Computed properties of MnPb3O8 (R-3m)

MnPb3O8 was modelled from MnPt3O8 (R-3m) by replacing Pt by Pb.

Method
rev-vdW-DF2: plane-wave DFT (VASP), gave the structure
HSE06: hybrid DFT (VASP), at the rev-vdW-DF2 geometry
r2SCAN+rVV10: meta-GGA DFT (VASP), relaxed for itself
ωB97X: hybrid DFT (VASP), at the rev-vdW-DF2 geometry

Computing times, on virtual CPUs of a shared Intel Xeon server
Method | k-points | One run
rev-vdW-DF2 (VASP) | 7×7×7 | not given
r2SCAN+rVV10 (VASP) | 7×7×7 | not given
ωB97X (VASP) | 3×3×3 | not given
HSE06 (VASP) | 4×4×4 | not given
PBEsol+DMFT (w2dynamics) | 6×6×6 | 15 min on 8 CPUs
One run is the wall time to compute the 12-atom cell from scratch, at fixed geometry with those k-points, plus any analysis of its bands, orbitals and charges, which differs between methods. Semilocal runs correct the energies, forces and stresses of ωB97X (VASP) for a coarse k-mesh, and a single run's time leaves them out. DMFT's k-points and times are for primitive cells, which can have fewer atoms, and one run covers its bands and all the iterations of its loop.

Spin-orbit coupling is left out of the properties listed below, though the crystal holds Pb. The formation energy's elemental references include antiferromagnetic fcc Mn. Optical values are for the mean permittivity over polarisations, from direct transitions, broadened by 0.1 eV or more, and lack excitons, local fields and phonons. They have a k-mesh of their own, which can leave them a few per cent off. The onset of absorption is not the band gap. In tests on known crystals, it was typically 23% too low in PBEsol and 8% too low in r2SCAN. Where d or f shells are partly filled, semilocal DFT can put their empty levels several eV too low, or make an insulator a metal, and the spectrum is then far off. They have a k-mesh of their own (10×10×10), which can leave them a few per cent off. In tests on transparent crystals, the index at 589 nm was typically 11% too high in PBEsol and 6% too high in r2SCAN. ωB97X is a long-range-corrected hybrid that was fitted to molecules, and leaves out a solid's screening. ωB97X typically makes a semiconductor's gap 4.2 eV too wide. The spins were started parallel, and another order may lie lower.

Properties
Band gap (eV): rev-vdW-DF2 gives 0.00, HSE06 gives 1.09, r2SCAN+rVV10 gives 0.39, ωB97X gives 5.50
Formation energy (eV/atom): rev-vdW-DF2 gives −1.036, r2SCAN+rVV10 gives −1.120
Spin moment per atom (μB): rev-vdW-DF2 gives 0.25, HSE06 gives 0.25, r2SCAN+rVV10 gives 0.25, ωB97X gives 0.25
Volume per atom (Å³): rev-vdW-DF2 gives 13.23, r2SCAN+rVV10 gives 12.67
Onset of strong absorption (10 per μm), in eV: r2SCAN+rVV10 gives 2.08
Reflectance at 589 nm (%): rev-vdW-DF2 gives 30.8, r2SCAN+rVV10 gives 27.6

It has no band gap in rev-vdW-DF2. BEEF-vdW in the program VASP disagrees on the volume per atom, giving 14.83 Å³. Dynamical mean-field theory (PBEsol+DMFT in w2dynamics; U = 6.8 eV and J = 0.76 eV on Mn d; a static U of 8 eV on O p) describes the paramagnet at 600 K. Such results depend on U and J, and a gap is typically 0.6 eV off. The paramagnet is an insulator, whose states are 13% Mn d just below the gap and 33% just above. It has a gap of about 1.4 eV and unscreened d moments of up to 3.0 μB.

Structure
{"space_group": "R-3m (No. 166, hexagonal axes)", "abc_angstrom": [6.641, 6.641, 12.471], "angles": [90, 90, 120], "sites": [["O", "6c", 0, 0, 0.2529], ["O", "18h", 0.1476, 0.2953, 0.0793], ["Mn", "3a", 0, 0, 0], ["Pb", "9e", 0, 0.5, 0]]}

Mn has 6 O at 1.96 Å; Pb has 6 O at 2.16 to 2.26 Å.